Relaxed structures: LiSi2N3

One point defect at a time was put into LiSi2N3: Si vacancy; H interstitial. The perfect cell has 36 atoms. Its lattice was held, and the atoms relaxed.

LiSi2N3 (Cmc21), relaxed in r2SCAN (VASP):
{"group": "Cmc2_1", "cell": {"a": 9.203, "b": 5.28, "c": 4.775}, "sites": [["Li", "4a", 0, 0.3405, 0.4998], ["N", "4a", 0, 0.2749, 0.0661], ["N", "8b", 0.1979, 0.1395, 0.6252], ["Si", "8b", 0.1658, 0.1636, 0.9867]]}

A neutral Si vacancy in LiSi2N3 (Cmc21), 36-atom cell, spin-polarized, relaxed in r2SCAN (VASP):
35
Lattice="0 -5.28 -4.7753 -4.6017 2.64 -4.7753 4.6017 2.64 -4.7753" pbc="T T T"
N 0.139 1.587 -11.621
N -1.768 -0.861 -11.353
N 1.812 -0.752 -11.341
Si -1.515 -0.843 -9.673
Si 1.528 -0.875 -9.587
Li -0.039 1.815 -9.382
N 0.005 3.797 -9.266
N -0.003 -1.451 -9.226
N 2.851 -1.875 -9.122
N -2.767 -1.912 -8.952
N -1.826 0.739 -8.971
N 1.793 0.751 -8.973
Li 0.1 -1.869 -7.218
Si -2.94 -1.824 -7.245
Si -1.538 0.867 -7.243
Si 1.51 0.864 -7.239
Li -0.046 3.571 -7.193
N -0.018 1.498 -6.898
N -0.003 -3.856 -6.828
N -1.773 -0.739 -6.556
N -2.797 1.877 -6.57
N 2.77 1.874 -6.567
N 1.556 -0.703 -6.542
Si -1.52 -0.872 -4.813
Si 1.503 -0.872 -4.83
Si -3.074 1.76 -4.845
Li 0.018 1.819 -4.813
Si 3.07 1.764 -4.809
Li -0.028 -3.501 -4.749
N -0.013 -1.475 -4.38
N -1.813 0.734 -4.173
N 1.805 0.733 -4.169
Si -1.524 0.836 -2.435
Si 1.542 0.874 -2.444
Li -0.071 -1.705 -2.312

A neutral Si vacancy in LiSi2N3 (Cmc21), 36-atom cell, spin-polarized, relaxed in PBEsol (VASP):
35
Lattice="0 -5.2927 -4.7819 -4.6148 2.6464 -4.7819 4.6148 2.6464 -4.7819" pbc="T T T"
N 0.135 1.603 -11.63
N -1.766 -0.87 -11.371
N 1.808 -0.753 -11.361
Si -1.521 -0.847 -9.678
Si 1.543 -0.883 -9.598
Li -0.049 1.807 -9.484
N 0.006 3.798 -9.277
N -0.002 -1.463 -9.24
N 2.865 -1.876 -9.129
N -2.773 -1.916 -8.964
N -1.83 0.742 -8.987
N 1.795 0.755 -8.989
Si -1.539 0.87 -7.256
Li 0.094 -1.86 -7.223
Si -2.979 -1.816 -7.247
Si 1.514 0.856 -7.247
Li -0.025 3.584 -7.197
N -0.017 1.506 -6.893
N -0.003 -3.856 -6.829
N -1.777 -0.739 -6.567
N 1.573 -0.714 -6.565
N -2.802 1.885 -6.579
N 2.781 1.876 -6.578
Si 1.511 -0.87 -4.854
Si -1.527 -0.871 -4.82
Si -3.081 1.766 -4.845
Li 0.01 1.813 -4.81
Si 3.08 1.779 -4.812
Li -0.032 -3.511 -4.698
N -0.011 -1.476 -4.392
N -1.812 0.74 -4.176
N 1.807 0.738 -4.179
Si -1.533 0.841 -2.427
Si 1.543 0.873 -2.449
Li -0.071 -1.729 -2.324

A neutral H interstitial in LiSi2N3 (Cmc21), 36-atom cell, spin-polarized, relaxed in r2SCAN (VASP):
37
Lattice="0 -5.28 -4.7753 -4.6017 2.64 -4.7753 4.6017 2.64 -4.7753" pbc="T T T"
N 0 1.59 -11.77
N -1.791 -0.66 -11.374
N 1.791 -0.66 -11.374
Si -1.409 -0.746 -9.654
Si 1.409 -0.746 -9.654
Li 0 1.809 -9.639
N 0 3.932 -9.256
N 0 -1.595 -9.075
N -2.72 -1.807 -8.987
N 2.72 -1.807 -8.987
N -1.822 0.81 -8.929
N 1.822 0.81 -8.929
H 0 -2.366 -8.369
Si -3.074 -1.688 -7.276
Si 3.074 -1.688 -7.276
Li 0 3.574 -7.255
Si -1.534 0.936 -7.219
Si 1.534 0.936 -7.219
N 0 1.513 -6.853
N 0 -3.743 -6.824
Li 0 -1.699 -6.651
N -1.843 -0.66 -6.551
N 1.843 -0.66 -6.551
N -2.78 1.987 -6.575
N 2.78 1.987 -6.575
Li 0 1.651 -4.901
Si -1.559 -0.785 -4.824
Si 1.559 -0.785 -4.824
Si -3.067 1.88 -4.846
Si 3.067 1.88 -4.846
Li 0 -3.438 -4.644
N 0 -1.357 -4.531
N -1.817 0.82 -4.18
N 1.817 0.82 -4.18
Li 0 -1.693 -2.423
Si -1.533 0.951 -2.445
Si 1.533 0.951 -2.445

A neutral H interstitial in LiSi2N3 (Cmc21), 36-atom cell, spin-polarized, relaxed in PBEsol (VASP):
37
Lattice="0 -5.2927 -4.7819 -4.6148 2.6464 -4.7819 4.6148 2.6464 -4.7819" pbc="T T T"
N 0 1.602 -11.768
N -1.789 -0.665 -11.391
N 1.789 -0.665 -11.391
Si -1.415 -0.753 -9.664
Si 1.415 -0.753 -9.664
Li 0 1.825 -9.659
N 0 3.932 -9.262
N 0 -1.601 -9.079
N -2.734 -1.807 -9.002
N 2.734 -1.807 -9.002
N -1.819 0.813 -8.945
N 1.819 0.813 -8.945
H 0 -2.388 -8.364
Si -3.087 -1.693 -7.282
Si 3.087 -1.693 -7.282
Li 0 3.563 -7.261
Si -1.539 0.938 -7.228
Si 1.539 0.938 -7.228
N 0 1.52 -6.855
N 0 -3.737 -6.831
Li 0 -1.68 -6.673
N -1.846 -0.665 -6.562
N 1.846 -0.665 -6.562
N -2.795 1.991 -6.587
N 2.795 1.991 -6.587
Li 0 1.652 -4.909
Si -3.078 1.885 -4.851
Si 3.078 1.885 -4.851
Si -1.563 -0.789 -4.828
Si 1.563 -0.789 -4.828
Li 0 -3.442 -4.687
N 0 -1.367 -4.532
N -1.818 0.825 -4.19
N 1.818 0.825 -4.19
Li 0 -1.694 -2.422
Si -1.537 0.956 -2.449
Si 1.537 0.956 -2.449
